Relaxed structures: Ni3Mn

In Ni3Mn, every Mn atom was replaced by P or Ge. Each began in the structure of Ni3Mn, and the atoms and the lattice relaxed within its symmetry.

Ni3P (Pm-3m), unstable to distortion according to a learned potential, relaxed in PBEsol (VASP):
{"group": "Pm-3m", "cell": {"a": 3.45}, "sites": [["Ni", "3c", 0, 0.5, 0.5], ["P", "1a", 0, 0, 0]]}

Ni3Ge (Pm-3m), held on the lattice of Ni3Mn, spin-polarized, relaxed in PBEsol (VASP):
{"group": "Pm-3m", "cell": {"a": 3.505}, "sites": [["Ge", "1a", 0, 0, 0], ["Ni", "3c", 0, 0.5, 0.5]]}
